Relaxed structures: TiSiC2

In TiSiC2, every Ti atom was replaced by Zr, Hf or Ta. Each began in the structure of TiSiC2, and the atoms and the lattice relaxed within its symmetry.

HfSiC2 (P3m1), held on the lattice of TiSiC2, relaxed in LDA (GPAW):
{"group": "P3m1", "cell": {"a": 3.226, "c": 4.989}, "sites": [["C", "1a", 0, 0, 0.3517], ["C", "1c", "2/3", "1/3", 0.915], ["Hf", "1c", "2/3", "1/3", 0.489], ["Si", "1a", 0, 0, 0.9944]]}
